Relaxed structures: GeSi9

In GeSi9, one Ge atom in 4 was replaced by As or Bi. All runs used one cell of 40 atoms, in which the atoms and the lattice relaxed.

As substituting for Ge in GeSi9 (I-4), 1 in 4, relaxed in PBEsol (GPAW):
{"group": "I-4", "cell": {"a": 12.21, "c": 10.901}, "sites": [["As", "2a", 0, 0, 0], ["Ge", "2b", 0, 0, 0.5], ["Ge", "2c", 0, 0.5, 0.25], ["Ge", "2d", 0, 0.5, 0.75], ["Si", "8g", 0.0505, 0.6517, 0.878], ["Si", "8g", 0.0506, 0.1523, 0.6271], ["Si", "8g", 0.0509, 0.6524, 0.3765], ["Si", "8g", 0.0514, 0.1545, 0.1286], ["Si", "8g", 0.0991, 0.799, 0.7507], ["Si", "8g", 0.0998, 0.2997, 0.4999], ["Si", "8g", 0.1016, 0.2998, 0.9985], ["Si", "8g", 0.1017, 0.8, 0.2499], ["Si", "8g", 0.2484, 0.2496, 0.3742]]}

Bi substituting for Ge in GeSi9 (I-4), 1 in 4, relaxed in PBEsol (GPAW):
{"group": "I-4", "cell": {"a": 12.273, "c": 10.962}, "sites": [["Bi", "2a", 0, 0, 0], ["Ge", "2b", 0, 0, 0.5], ["Ge", "2c", 0, 0.5, 0.25], ["Ge", "2d", 0, 0.5, 0.75], ["Si", "8g", 0.049, 0.6514, 0.3791], ["Si", "8g", 0.0503, 0.152, 0.6267], ["Si", "8g", 0.0523, 0.6521, 0.8767], ["Si", "8g", 0.0549, 0.167, 0.1407], ["Si", "8g", 0.0991, 0.3027, 0.9989], ["Si", "8g", 0.1013, 0.7966, 0.7463], ["Si", "8g", 0.1016, 0.2986, 0.5005], ["Si", "8g", 0.1031, 0.7977, 0.2539], ["Si", "8g", 0.2482, 0.2492, 0.8772]]}
